Relaxed structures: SrCaZn4P4

In SrCaZn4P4, one Zn atom in 12 (site 2 of 2) was replaced by Al, Ag or In. All runs used one cell of 30 atoms, in which the atoms and the lattice relaxed.

SrCaZn4P4 (P-1), relaxed in r2SCAN:
{"group": "P-1", "cell": {"a": 4.048, "b": 7.009, "c": 8.055, "alpha": 115.75, "beta": 104.53, "gamma": 90.02}, "sites": [["Ca", "1e", 0.5, 0.5, 0], ["P", "2i", 0.1348, 0.7978, 0.2698], ["P", "2i", 0.365, 0.6941, 0.7299], ["Sr", "1a", 0, 0, 0], ["Zn", "2i", 0.1849, 0.5177, 0.3699], ["Zn", "2i", 0.3161, 0.9821, 0.6319]]}

SrCaZn4P4 (P-1), relaxed in PBEsol:
{"group": "P-1", "cell": {"a": 4.016, "b": 6.953, "c": 7.963, "alpha": 115.84, "beta": 104.57, "gamma": 90.03}, "sites": [["Ca", "1e", 0.5, 0.5, 0], ["P", "2i", 0.1339, 0.7971, 0.2681], ["P", "2i", 0.3661, 0.6951, 0.7319], ["Sr", "1a", 0, 0, 0], ["Zn", "2i", 0.1847, 0.5175, 0.3697], ["Zn", "2i", 0.3164, 0.9822, 0.6324]]}

Al substituting for Zn (site 2 of 2) in SrCaZn4P4 (P-1), 1 in 12, relaxed in r2SCAN:
30
Lattice="2.0212 3.5227 -6.9208 4.0919 -7.0732 0.0004 -6.0737 -3.4991 -6.9117" pbc="T T T"
Ca -2.023 -3.496 -13.801
Sr -4.044 0.007 -13.806
P 0.036 -4.669 -11.964
P -2.008 -1.187 -11.954
Zn 2.059 -5.885 -11.295
Zn -2.007 -5.815 -11.322
Zn -4.011 -2.351 -11.307
Zn 0.014 -2.347 -11.289
Zn 0.057 -4.705 -9.459
Zn -1.999 -1.138 -9.469
P -2.004 -5.934 -8.796
P 2.075 -5.901 -8.772
P -4.082 -2.277 -8.807
P 0.011 -2.329 -8.796
Ca 0.05 -7.042 -6.893
Sr -2.02 -3.522 -6.928
Sr 2.05 -3.522 -6.917
Ca 0.003 -0.019 -6.913
P 0.018 -4.724 -5.043
P 4.082 -4.744 -4.985
P 2.032 -1.159 -5.035
P -2.021 -1.148 -5.042
Zn 2.003 -5.911 -4.394
Zn 0 -2.36 -4.374
Zn 0.016 -4.691 -2.556
Al 4.097 -4.71 -2.602
Zn -2 -1.181 -2.536
Zn 2.014 -1.201 -2.532
P 2.095 -5.834 -1.883
P 0 -2.39 -1.845

Al substituting for Zn (site 2 of 2) in SrCaZn4P4 (P-1), 1 in 12, relaxed in PBEsol:
30
Lattice="2.0095 3.4907 -6.8357 4.0619 -7.0086 -0.0011 -6.036 -3.4726 -6.8287" pbc="T T T"
Ca -2.012 -3.471 -13.634
Sr -4.018 0.003 -13.641
P 0.035 -4.63 -11.835
P -1.995 -1.179 -11.824
Zn -1.994 -5.771 -11.192
Zn 2.043 -5.835 -11.162
Zn -3.987 -2.33 -11.174
Zn 0.013 -2.327 -11.156
Zn -1.987 -1.136 -9.352
Zn 0.052 -4.664 -9.343
P -1.993 -5.87 -8.68
P 2.056 -5.85 -8.656
P -4.044 -2.268 -8.687
P 0.01 -2.31 -8.678
Ca 0.047 -6.981 -6.81
Sr -2.006 -3.491 -6.84
Sr 2.033 -3.493 -6.832
Ca 0.003 -0.019 -6.829
P 0.015 -4.683 -4.995
P -2.009 -1.141 -4.992
P 2.017 -1.15 -4.986
P 4.052 -4.704 -4.946
Zn 1.991 -5.855 -4.342
Zn 0.001 -2.338 -4.322
Al 4.066 -4.671 -2.561
Zn 0.012 -4.654 -2.522
Zn -1.991 -1.171 -2.501
Zn 1.999 -1.189 -2.5
P 2.067 -5.788 -1.846
P 0 -2.368 -1.811

Ag substituting for Zn (site 2 of 2) in SrCaZn4P4 (P-1), 1 in 12, relaxed in r2SCAN:
30
Lattice="2.0272 3.5074 -6.9799 4.0434 -7.0076 0.0004 -6.1064 -3.5272 -6.9974" pbc="T T T"
P -0.036 -4.667 -12.081
P -2.06 -1.218 -12.088
Zn -2.06 -5.911 -11.381
Zn 1.993 -5.86 -11.403
Zn -4.113 -2.34 -11.372
Zn -0.026 -2.347 -11.387
Zn -0.03 -4.655 -9.565
Zn -2.038 -1.197 -9.585
P 1.985 -5.893 -8.886
P -2.039 -5.795 -8.858
P -3.998 -2.355 -8.869
P -0.014 -2.299 -8.881
Ca -0.043 -7.034 -7.003
Sr -2.028 -3.504 -6.957
Sr 1.988 -3.522 -6.983
Ca -0.007 0.002 -6.995
P 4.043 -4.712 -5.201
P -0.013 -4.722 -5.085
P -2.043 -1.142 -5.092
P 2.025 -1.143 -5.094
Zn 2.051 -5.827 -4.368
Zn -0.006 -2.34 -4.413
Zn -0.023 -4.687 -2.587
Zn -2.065 -1.181 -2.572
Zn 2.047 -1.147 -2.578
Ag 4.042 -4.666 -2.55
P 1.937 -5.862 -1.873
P 0.003 -2.36 -1.909
Sr 4.049 -6.991 -0.031
Ca 2.041 -3.519 -0.026

Ag substituting for Zn (site 2 of 2) in SrCaZn4P4 (P-1), 1 in 12, relaxed in PBEsol:
30
Lattice="2.0094 3.4767 -6.8912 4.0091 -6.948 -0.0001 -6.0567 -3.4991 -6.911" pbc="T T T"
P -0.04 -4.631 -11.938
P -2.046 -1.211 -11.949
Zn 1.976 -5.814 -11.263
Zn -2.046 -5.862 -11.243
Zn -4.08 -2.324 -11.232
Zn -0.028 -2.329 -11.243
Zn -2.025 -1.188 -9.462
Zn -0.032 -4.619 -9.44
P 1.968 -5.842 -8.762
P -0.015 -2.281 -8.755
P -2.024 -5.758 -8.735
P -3.976 -2.332 -8.742
Ca -0.046 -6.976 -6.917
Sr -2.014 -3.477 -6.874
Sr 1.972 -3.49 -6.897
Ca -0.008 -0.001 -6.907
P 4.008 -4.672 -5.15
P -0.014 -4.684 -5.035
P -2.027 -1.134 -5.04
P 2.008 -1.134 -5.04
Zn -0.007 -2.323 -4.362
Zn 2.031 -5.779 -4.318
Zn -0.021 -4.647 -2.552
Ag 4.008 -4.628 -2.54
Zn -2.045 -1.169 -2.536
Zn 2.029 -1.137 -2.539
P 0.003 -2.339 -1.872
P 1.931 -5.807 -1.835
Sr 4.015 -6.93 -0.029
Ca 2.026 -3.489 -0.026

In substituting for Zn (site 2 of 2) in SrCaZn4P4 (P-1), 1 in 12, relaxed in r2SCAN:
30
Lattice="2.0407 3.5434 -6.9404 4.1209 -7.1105 -0.0004 -6.1355 -3.5292 -6.937" pbc="T T T"
Ca -2.054 -3.522 -13.859
Sr -4.083 -0.001 -13.857
P 0.03 -4.69 -12.026
P -2.03 -1.205 -11.995
Zn -2.031 -5.83 -11.395
Zn -4.038 -2.384 -11.368
Zn 2.06 -5.924 -11.333
Zn 0.006 -2.364 -11.323
Zn 0.062 -4.689 -9.511
Zn -1.996 -1.172 -9.503
P 2.057 -5.956 -8.816
P -2.029 -5.804 -8.83
P -3.988 -2.388 -8.811
P 0.015 -2.331 -8.814
Ca 0.048 -7.087 -6.91
Sr 2.03 -3.57 -6.917
Sr -2.011 -3.529 -6.892
Ca -0.003 -0.019 -6.945
P 4.112 -4.786 -5.085
P 2.043 -1.165 -5.078
P 0.009 -4.762 -5.037
P -2.048 -1.16 -5.046
Zn 2.006 -5.957 -4.41
Zn 0 -2.365 -4.379
Zn 2.028 -1.196 -2.573
Zn -0.015 -4.72 -2.546
In 4.128 -4.74 -2.517
Zn -2.054 -1.222 -2.538
P 1.974 -5.95 -1.859
P 0.006 -2.389 -1.87

In substituting for Zn (site 2 of 2) in SrCaZn4P4 (P-1), 1 in 12, relaxed in PBEsol:
30
Lattice="2.0263 3.5156 -6.8539 4.0867 -7.0529 -0.001 -6.0897 -3.5042 -6.8512" pbc="T T T"
Ca -2.04 -3.496 -13.688
Sr -4.051 -0.004 -13.687
P 0.029 -4.655 -11.893
P -2.014 -1.196 -11.859
Zn -2.016 -5.794 -11.26
Zn 2.043 -5.877 -11.2
Zn -4.011 -2.365 -11.226
Zn 0.004 -2.348 -11.185
Zn 0.061 -4.652 -9.393
Zn -1.981 -1.162 -9.383
P 2.039 -5.906 -8.697
P -2.014 -5.749 -8.712
P -3.952 -2.373 -8.689
P 0.013 -2.315 -8.691
Ca -0.004 -0.019 -6.86
Ca 0.046 -7.031 -6.826
Sr -1.995 -3.502 -6.803
Sr 2.01 -3.544 -6.83
P 0.006 -4.726 -4.984
P 4.079 -4.747 -5.037
P -2.031 -1.151 -4.996
P 2.025 -1.157 -5.028
Zn 1.996 -5.906 -4.355
Zn 0 -2.349 -4.331
Zn -0.017 -4.683 -2.509
In 4.093 -4.7 -2.474
Zn -2.039 -1.211 -2.503
Zn 2.007 -1.187 -2.541
P 1.951 -5.908 -1.821
P 0.003 -2.37 -1.836
